Cr2Sn3Si (C2)

Cr2Sn3Si was built from CrSi2 (Fddd) by replacing 75% of the Si by Sn in an ordered pattern.

We optimised the atoms and lattice with plane-wave PBEsol in GPAW, keeping the symmetry. We then ran TASK (VASP) on the result. For comparison we relaxed it with the machine-learned potential PET-OMat-S and r2SCAN (VASP).

Computing times, on virtual CPUs of a shared Intel Xeon server
Method | k-points | One run
PBEsol (GPAW) | 10×10×10 | 10 min on 8 CPUs
r2SCAN (VASP) | 10×10×10 | not given
TASK (VASP) | 10×10×10 | not given
PET-OMat-S | n/a | under 1 s on 1 CPU
PBEsol+DMFT (w2dynamics) | 8×8×8 | not given
One run is the wall time to compute the 6-atom cell from scratch, at fixed geometry with those k-points, plus any analysis of its bands, orbitals and charges, which differs between methods. DMFT's k-points and times are for primitive cells, which can have fewer atoms, and one run covers its bands and all the iterations of its loop.

A machine-learned potential finds that this structure, once disturbed, distorts and gains at least 132 meV per atom. TASK is a meta-GGA for band gaps, whose exchange depends strongly on the kinetic energy density, with LDA correlation. The density of states is a broadened average over interpolated bands, and can be 20% or more from the value at the Fermi level itself. Bulk Cr2Sn3Si was computed with parallel spins. At its relaxed geometry under PBEsol, one antiparallel start ends about 25 meV per magnetic atom lower, so the moment, gap and stability given are not the ground state's.

{"space_group": "C2 (No. 5)", "abc_angstrom": [5.487, 8.986, 5.024], "angles": [90, 118.85, 90], "sites": [["Sn", "2b", 0, 0.951, 0.5], ["Sn", "2a", 0, 0.7994, 0], ["Sn", "2b", 0, 0.5791, 0.5], ["Si", "2a", 0, 0.1909, 0], ["Cr", "2b", 0, 0.2643, 0.5], ["Cr", "2a", 0, 0.4653, 0]]}

Formation energy (eV/atom): PET-OMat-S gives 0.372
Spin moment per atom (μB): PBEsol gives 0.66, r2SCAN gives 1.14, TASK gives 1.11
Volume per atom (Å³): PBEsol gives 18.08, PET-OMat-S gives 20.17
Density of states within 0.4 eV of E_F (states/eV per atom): PBEsol gives 0.73, r2SCAN gives 0.57, TASK gives 0.49

It has no band gap in PBEsol, and the states at the Fermi level are mainly Cr d. Dynamical mean-field theory (PBEsol+DMFT in w2dynamics; U = 4.5 eV and J = 0.7 eV on Cr d) describes the paramagnet at 600 K. Such results depend on U and J. The paramagnet is a bad metal, in which d electrons of Cr scatter too strongly to form quasiparticles, so it has no mass enhancement. It has unscreened d moments of up to 2.6 μB.

At 0 K, PET-OMat-S finds it unstable, with imaginary vibration at the zone centre (down to 62i cm⁻¹).